Relaxed structures: GaAl3PSb3

In GaAl3PSb3, one Al atom in 12 (site 1 of 3) was replaced by Si or In. All runs used one cell of 32 atoms, in which the atoms and the lattice relaxed.

GaAl3PSb3 (Pm), relaxed in r2SCAN:
{"group": "Pm", "cell": {"a": 6.954, "b": 4.218, "c": 7.309, "beta": 90.02}, "sites": [["Al", "1a", 0.0122, 0, 0.6437], ["Al", "1a", 0.4663, 0, 0.3332], ["Al", "1b", 0.0104, 0.5, 0.1873], ["Ga", "1b", 0.5085, 0.5, 0.8352], ["P", "1a", 0.1207, 0, 0.3306], ["Sb", "1a", 0.629, 0, 0.6593], ["Sb", "1b", 0.1288, 0.5, 0.8351], ["Sb", "1b", 0.6236, 0.5, 0.1756]]}

GaAl3PSb3 (Pm), relaxed in PBEsol:
{"group": "Pm", "cell": {"a": 6.926, "b": 4.207, "c": 7.284, "beta": 90.03}, "sites": [["Al", "1a", 0.0128, 0, 0.6433], ["Al", "1a", 0.4653, 0, 0.3331], ["Al", "1b", 0.0106, 0.5, 0.1875], ["Ga", "1b", 0.5094, 0.5, 0.8355], ["P", "1a", 0.1197, 0, 0.3297], ["Sb", "1a", 0.6291, 0, 0.6591], ["Sb", "1b", 0.129, 0.5, 0.8354], ["Sb", "1b", 0.6237, 0.5, 0.1763]]}

Si substituting for Al (site 1 of 3) in GaAl3PSb3 (Pm), 1 in 12, relaxed in r2SCAN:
32
Lattice="-6.9255 0 -7.3171 6.9281 0 -7.3195 6.9268 -8.4424 -0.0012" pbc="T T T"
Sb 4.318 -6.34 -13.336
Al 3.225 -4.221 -12.202
P 0.864 0 -12.206
Al 0.076 -4.213 -9.958
Al 7.003 -4.23 -9.959
Al 0.107 0 -9.924
Sb 4.35 -4.232 -9.82
Sb -2.555 0 -9.819
Sb 4.378 0 -9.804
Sb 0.866 -6.354 -8.554
Ga 3.522 -6.348 -8.534
Sb 7.835 -6.326 -8.52
Ga 10.479 -6.313 -8.511
Ga -3.405 -2.094 -8.533
Sb 0.908 -2.116 -8.519
Ga 3.552 -2.129 -8.51
Sb 4.319 -6.322 -6.042
Sb -2.608 -2.12 -6.041
Sb 4.316 -2.103 -6.017
Al 0.074 -6.359 -5.931
Al 7.002 -6.32 -5.931
Al 0.076 -2.122 -5.929
Al 7.001 -2.083 -5.932
P 0.832 -4.233 -4.919
Al 3.224 -4.221 -4.884
P 7.759 -4.209 -4.92
Al -3.665 0 -4.897
Al 3.215 0 -4.865
P 0.803 0 -4.837
Si 0.067 0 -2.606
Sb 4.348 -4.21 -2.502
Sb 0.864 -2.088 -1.236

Si substituting for Al (site 1 of 3) in GaAl3PSb3 (Pm), 1 in 12, relaxed in PBEsol:
32
Lattice="-6.8922 0 -7.2926 6.8927 0 -7.2931 6.8925 -8.4214 -0.0003" pbc="T T T"
Sb 4.293 -6.326 -13.279
Al 3.2 -4.209 -12.16
P 0.856 0 -12.17
Al 0.079 -4.194 -9.931
Al 6.972 -4.227 -9.931
Al 0.115 0 -9.893
Sb 4.325 -4.224 -9.788
Sb -2.539 0 -9.787
Sb 4.354 0 -9.771
Sb 0.856 -6.337 -8.53
Ga 3.507 -6.335 -8.504
Sb 7.8 -6.313 -8.483
Ga 10.439 -6.296 -8.476
Ga -3.386 -2.087 -8.503
Sb 0.907 -2.109 -8.483
Ga 3.546 -2.125 -8.476
Sb 4.297 -6.304 -6.018
Sb -2.595 -2.118 -6.018
Sb 4.293 -2.096 -5.987
Al 0.075 -6.347 -5.91
Al 6.971 -6.305 -5.902
Al 0.078 -2.116 -5.902
Al 6.968 -2.074 -5.911
P 0.819 -4.227 -4.914
Al 3.2 -4.212 -4.867
P 7.711 -4.194 -4.914
Al -3.649 0 -4.884
P 0.784 0 -4.812
Al 3.187 0 -4.842
Si 0.065 0 -2.595
Sb 4.325 -4.197 -2.495
Sb 0.856 -2.085 -1.238

In substituting for Al (site 1 of 3) in GaAl3PSb3 (Pm), 1 in 12, relaxed in r2SCAN:
32
Lattice="-6.9751 0 -7.3395 6.9831 0 -7.3471 6.9791 -8.4619 -0.0038" pbc="T T T"
Sb 4.368 -6.336 -13.409
P 0.827 0 -12.267
Al 3.266 -4.233 -12.238
Al 0.09 -4.233 -9.964
Al 7.07 -4.229 -9.968
Al 0.079 0 -9.969
Sb 4.403 -4.22 -9.85
Sb -2.598 0 -9.849
Sb 4.266 0 -9.838
Sb 7.856 -6.343 -8.577
Ga 10.498 -6.328 -8.551
Sb 0.877 -2.119 -8.573
Sb 0.957 -6.251 -8.484
Ga 3.593 -6.335 -8.545
Ga -3.386 -2.127 -8.542
Ga 3.519 -2.134 -8.547
Sb 4.364 -2.126 -6.065
Sb 4.365 -6.349 -6.043
Al 7.061 -6.346 -5.997
Sb -2.615 -2.113 -6.039
Al 0.081 -2.116 -5.993
Al 7.056 -2.138 -5.95
Al 0.077 -6.323 -5.946
P 0.892 0 -5.04
P 7.832 -4.25 -4.908
P 0.853 -4.212 -4.905
Al 3.262 -4.229 -4.895
Al -3.751 0 -4.913
Al 3.283 0 -4.925
In 0.071 0 -2.59
Sb 4.399 -4.242 -2.507
Sb 0.953 -2.211 -1.141

In substituting for Al (site 1 of 3) in GaAl3PSb3 (Pm), 1 in 12, relaxed in PBEsol:
32
Lattice="-6.9448 0 -7.3104 6.9552 0 -7.3203 6.95 -8.4387 -0.005" pbc="T T T"
Sb 4.352 -6.318 -13.353
Al 3.247 -4.222 -12.194
P 0.818 0 -12.229
Al 0.095 -4.224 -9.929
Al 7.045 -4.215 -9.934
Al 0.088 0 -9.934
Sb 4.387 -4.207 -9.816
Sb -2.581 0 -9.813
Sb 4.248 0 -9.802
Ga 3.59 -6.319 -8.512
Sb 7.824 -6.324 -8.544
Ga 10.459 -6.31 -8.517
Sb 0.96 -6.236 -8.452
Ga -3.36 -2.12 -8.507
Sb 0.874 -2.115 -8.539
Ga 3.509 -2.129 -8.512
Sb 4.347 -6.331 -6.014
Al 7.032 -6.328 -5.972
Sb -2.603 -2.108 -6.009
Al 0.082 -2.111 -5.967
Sb 4.347 -2.12 -6.037
Al 0.078 -6.307 -5.923
Al 7.028 -2.132 -5.928
P 0.88 0 -5.021
P 0.843 -4.2 -4.894
Al 3.242 -4.217 -4.878
P 7.793 -4.238 -4.899
Al -3.742 0 -4.897
Al 3.264 0 -4.906
In 0.072 0 -2.582
Sb 4.381 -4.232 -2.5
Sb 0.954 -2.202 -1.137
